Relaxed structures: GdCu2O4

In GdCu2O4, every Gd atom was replaced by Sc or La. Each began in the structure of GdCu2O4, and the atoms and the lattice relaxed within its symmetry.

GdCu2O4 (I41/a), spin-polarized, relaxed in r2SCAN:
{"group": "I4_1/a", "origin": 2, "cell": {"a": 5.691, "c": 9.604}, "sites": [["Cu", "8d", 0, 0, 0.5], ["Gd", "4a", 0, 0.25, 0.125], ["O", "16f", 0.1442, 0.0363, 0.3238]]}

GdCu2O4 (I41/a), spin-polarized, relaxed in HSE06:
{"group": "I4_1/a", "origin": 2, "cell": {"a": 5.717, "c": 9.572}, "sites": [["Cu", "8d", 0, 0, 0.5], ["Gd", "4a", 0, 0.25, 0.125], ["O", "16f", 0.1451, 0.0357, 0.3236]]}

GdCu2O4 (I41/a), spin-polarized, relaxed in HISS:
{"group": "I4_1/a", "origin": 2, "cell": {"a": 5.698, "c": 9.539}, "sites": [["Cu", "8d", 0, 0, 0.5], ["Gd", "4a", 0, 0.25, 0.125], ["O", "16f", 0.1444, 0.0347, 0.3237]]}

ScCu2O4 (I41/a), spin-polarized, relaxed in HSE06:
{"group": "I4_1/a", "origin": 2, "cell": {"a": 5.447, "c": 9.324}, "sites": [["Cu", "8d", 0, 0, 0.5], ["O", "16f", 0.1538, 0.0538, 0.3215], ["Sc", "4a", 0, 0.25, 0.125]]}

ScCu2O4 (I41/a), spin-polarized, relaxed in HISS:
{"group": "I4_1/a", "origin": 2, "cell": {"a": 5.428, "c": 9.292}, "sites": [["Cu", "8d", 0, 0, 0.5], ["O", "16f", 0.1529, 0.0527, 0.3216], ["Sc", "4a", 0, 0.25, 0.125]]}

LaCu2O4 (I41/a), spin-polarized, relaxed in PBEsol:
{"group": "I4_1/a", "origin": 2, "cell": {"a": 5.84, "c": 9.707}, "sites": [["Cu", "8d", 0, 0, 0.5], ["La", "4a", 0, 0.25, 0.125], ["O", "16f", 0.1435, 0.474, 0.3259]]}

LaCu2O4 (I41/a), spin-polarized, relaxed in HSE06:
{"group": "I4_1/a", "origin": 2, "cell": {"a": 5.894, "c": 9.697}, "sites": [["Cu", "8d", 0, 0, 0.5], ["La", "4a", 0, 0.25, 0.125], ["O", "16f", 0.1436, 0.025, 0.3257]]}

LaCu2O4 (I41/a), spin-polarized, relaxed in HISS:
{"group": "I4_1/a", "origin": 2, "cell": {"a": 5.879, "c": 9.665}, "sites": [["Cu", "8d", 0, 0, 0.5], ["La", "4a", 0, 0.25, 0.125], ["O", "16f", 0.1429, 0.0238, 0.3259]]}

ScCu2O4 (I41/a), held on the lattice of GdCu2O4, spin-polarized, relaxed in PBEsol:
{"group": "I4_1/a", "origin": 2, "cell": {"a": 5.662, "c": 9.575}, "sites": [["Cu", "8d", 0, 0, 0.5], ["O", "16f", 0.1637, 0.0495, 0.3245], ["Sc", "4a", 0, 0.25, 0.125]]}

ScCu2O4 (I41/a), held on the lattice of GdCu2O4, spin-polarized, relaxed in r2SCAN:
{"group": "I4_1/a", "origin": 2, "cell": {"a": 5.691, "c": 9.605}, "sites": [["Cu", "8d", 0, 0, 0.5], ["O", "16f", 0.1625, 0.0483, 0.3247], ["Sc", "4a", 0, 0.25, 0.125]]}

ScCu2O4 (I41/a), held on the lattice of GdCu2O4, spin-polarized, relaxed in HSE06:
{"group": "I4_1/a", "origin": 2, "cell": {"a": 5.717, "c": 9.572}, "sites": [["Cu", "8c", 0, 0, 0], ["O", "16f", 0.1646, 0.4521, 0.8248], ["Sc", "4b", 0, 0.25, 0.625]]}

ScCu2O4 (I41/a), held on the lattice of GdCu2O4, spin-polarized, relaxed in HISS:
{"group": "I4_1/a", "origin": 2, "cell": {"a": 5.698, "c": 9.539}, "sites": [["Cu", "8d", 0, 0, 0.5], ["O", "16f", 0.1638, 0.453, 0.3249], ["Sc", "4a", 0, 0.25, 0.125]]}
